Crystal record: CsK2Na (P4/mmm)

CsK2Na was derived from RbK3 (P4/mmm; itself made from K by substitution) by replacing Rb by Cs, then replacing 33.3% of the K by Na in an ordered pattern.

Method
We optimised the atoms and lattice with plane-wave PBEsol in GPAW, keeping the symmetry. For comparison we relaxed it with the machine-learned potential MACE-MPA-0 and PBE (Quantum ESPRESSO).

Computing times, on virtual CPUs of a shared server
Method | k-points | One run
PBEsol (GPAW) | 7×7×3 | 70 s on 2 CPUs
PBE (Quantum ESPRESSO) | 7×7×3 | not given
SCAN (VASP) | 7×7×3 | not given
MACE-MPA-0 | n/a | under 1 s on 1 CPU
One run is the wall time to compute the 4-atom cell from scratch, at fixed geometry with those k-points, plus any analysis of its bands, orbitals and charges, which differs between methods.

The density of states is a broadened average over interpolated bands, and can be 20% or more from the value at the Fermi level itself.

Structure
The crystal is tetragonal (P4/mmm). Its primitive cell in JSON:
{"lattice_angstrom": [[-5.0291, 0.0, 0.0], [0.0, -5.0291, 0.0], [0.0, 0.0, 10.9255]], "species": ["Na", "K", "K", "Cs"], "fractional": [[0.0, 0.0, 0.0], [0.5, 0.5, 0.1939], [0.5, 0.5, 0.8061], [0.0, 0.0, 0.5]]}

Stability
At 0 K, PBEsol finds no imaginary vibration at the zone centre, though MACE-MPA-0 finds a vibration that is very soft or unstable. In PBEsol it is unstable against its elements.

Properties
Formation energy (eV/atom): PBEsol gives 0.021, MACE-MPA-0 gives 0.020, PBE gives 0.022
Volume per atom (Å³): PBEsol gives 69.08, MACE-MPA-0 gives 73.81, PBE gives 73.55
Bulk modulus (GPa): MACE-MPA-0 gives 4
Density of states within 0.4 eV of E_F (states/eV per atom): PBEsol gives 0.85, PBE gives 0.86

It has no band gap in PBEsol.